Relaxed structures: ScAg4

Films of ScAg4 with (110) faces were cut to different thicknesses. Each has the bulk's composition, and bare surfaces. The in-plane lattice was held at the bulk's, and all atoms relaxed.

The (110) surface of ScAg4 (I4/m), 4.6 Å film, relaxed in r2SCAN:
5
Lattice="4.0641 0 0 -2.0321 4.6718 0 0 0 16.6926" pbc="T T F"
Ag 0 0.924 6.562
Ag 2.032 2.811 7.319
Sc 2.032 0 8.346
Ag 0 1.86 9.374
Ag 2.032 3.748 10.131

The (110) surface of ScAg4 (I4/m), 4.6 Å film, relaxed in PBEsol:
5
Lattice="4.0356 0 0 -2.0178 4.6135 0 0 0 16.6926" pbc="T T F"
Ag 0 0.917 6.584
Ag 2.018 2.775 7.343
Sc 2.018 0 8.346
Ag 0 1.838 9.35
Ag 2.018 3.697 10.108

The (110) surface of ScAg4 (I4/m), 9.2 Å film, relaxed in r2SCAN:
10
Lattice="4.0641 0 0 -2.0321 4.6718 0 0 0 21.3061" pbc="T T F"
Ag 0 0.962 6.501
Ag 2.032 2.834 7.36
Sc 0 4.655 8.261
Ag 0 1.88 9.273
Ag 2.032 3.743 10.2
Ag 2.032 0.929 11.106
Ag 0 2.792 12.033
Sc 0 0.017 13.045
Ag 2.032 1.838 13.946
Ag 0 3.71 14.805

The (110) surface of ScAg4 (I4/m), 9.2 Å film, relaxed in PBEsol:
10
Lattice="4.0356 0 0 -2.0178 4.6135 0 0 0 21.3061" pbc="T T F"
Ag 0 0.955 6.554
Ag 2.018 2.796 7.407
Sc 0 4.596 8.29
Ag 0 1.854 9.29
Ag 2.018 3.695 10.207
Ag 2.018 0.919 11.099
Ag 0 2.759 12.016
Sc 0 0.018 13.016
Ag 2.018 1.818 13.899
Ag 0 3.659 14.752

The (110) surface of ScAg4 (I4/m), 13.8 Å film, relaxed in r2SCAN:
15
Lattice="4.0641 0 0 -2.0321 4.6718 0 0 0 25.9197" pbc="T T F"
Ag 0 0.941 6.472
Ag 2.032 2.81 7.322
Sc 0 4.629 8.247
Ag 0 1.858 9.255
Ag 2.032 3.725 10.157
Ag 2.032 0.924 11.074
Ag 0 2.802 12.034
Sc 0 0 12.96
Ag 2.032 1.87 13.886
Ag 0 3.748 14.846
Ag 0 0.947 15.763
Ag 2.032 2.814 16.665
Sc 2.032 0.043 17.673
Ag 0 1.861 18.598
Ag 2.032 3.731 19.447

The (110) surface of ScAg4 (I4/m), 13.8 Å film, relaxed in PBEsol:
15
Lattice="4.0356 0 0 -2.0178 4.6135 0 0 0 25.9197" pbc="T T F"
Ag 0 0.946 6.555
Ag 2.018 2.785 7.398
Sc 0 4.582 8.302
Ag 0 1.844 9.3
Ag 2.018 3.686 10.192
Ag 2.018 0.918 11.097
Ag 0 2.768 12.043
Sc 0 0 12.96
Ag 2.018 1.846 13.876
Ag 0 3.695 14.822
Ag 0 0.928 15.728
Ag 2.018 2.77 16.619
Sc 2.018 0.032 17.617
Ag 0 1.829 18.522
Ag 2.018 3.667 19.365
